Magnetic moments of Na2CoSnO4 (Pc)

The starting structure is that of Na2ZnSiO4 (Pc), with Zn replaced by Co, and Si replaced by Sn.

Method
VASP relaxed the atoms and the lattice in PBE+U, with PBE PAW potentials (O, Na_pv, Co, Sn_d), a 520 eV cutoff, Gaussian smearing of 0.05 eV, U = 3.32 eV on Co d and 5×4×3 k-points along the computed cell's own vectors. r2SCAN was run once at that geometry, with no U, from the same starting spins. The spins are collinear and spin–orbit coupling is left out, so no moment has an orbital part. An atom's moment is the part within a sphere round it, so the atoms' moments needn't add up to the cell's. In a test, such moments on V to Ni lay typically 0.2 to 0.4 μB from measured ordered moments. In a test, a search of spin orders like the one below ended with antiparallel spins for three in four known antiferromagnets, and with parallel ones for seven in eight ferromagnets.

Computing times, on virtual CPUs of a shared server
Method | k-points | Work | Runs | Total CPU time
PBE+U (VASP) | 5×4×3 | 1 cell of 16 atoms, relaxed | 3 | 50 min
r2SCAN (VASP) | 5×4×3 | 1 cell of 16 atoms, fixed geometry | 1 | 40 min
A total includes any relaxation, mostly from another method's geometry, and further runs for band edges, spin states, other properties or references, whose cells and meshes can differ.

The PBE+U formation energy is against the pure elements, each relaxed by the same method but with no U on Co. It includes the fitted corrections of Wang et al. (2021) that the Materials Project uses: −0.687 eV for each O and −1.638 eV for each Co. In a test on known compounds, such values lay typically 0.05 eV per atom from measured enthalpies, and over 0.18 in one case of ten. It doesn't show whether the crystal is stable against other compounds.

Structure
The crystal is monoclinic, Pc (No. 7), with a = 5.563 Å, b = 5.948 Å, c = 9.216 Å, β = 126.9°. These and the sites are of the conventional cell, and the computed one has 16 atoms.

Element | Site | Position | Spin moment in PBE+U (μB) | Spin moment in r2SCAN (μB)
O | 2a | 0.6133, 0.1995, 0.9673 | 0.04 | 0.06
O | 2a | 0.1154, 0.1440, 0.5247 | 0.04 | 0.05
O | 2a | 0.9132, 0.6971, 0.2711 | 0.05 | 0.06
O | 2a | 0.3075, 0.3550, 0.2188 | 0.05 | 0.06
Na | 2a | 0.7580, 0.3211, 0.2476 | 0.00 | 0.00
Na | 2a | 0.5043, 0.1657, 0.4931 | 0.00 | 0.00
Co | 2a | 0.9990, 0.1800, 0.9983 | 2.68 | 2.63
Sn | 2a | 0.2422, 0.6782, 0.2436 | 0.02 | 0.02

Results
Net spin moment of the 16-atom cell: PBE+U gives 6.00 μB, r2SCAN gives 6.00 μB
Formation energy: PBE+U gives −1.800 eV/atom
Volume: PBE+U gives 15.24 Å³ per atom

In PBE+U the state given has parallel spins, and a gap at the computed k-points. Its spins started with sizes of 4 μB on Co. The crystal was first relaxed from a start with parallel spins, and one other pattern of signs was then tried at that geometry. The first state is the one given. The other had antiparallel spins that cancel, and lay within 1 meV per atom of Co of it, above or below. So small a difference leaves the true order open. The relaxation kept the symmetry of the atoms and their starting spins. Any distortions of under 0.02 Å were then averaged out.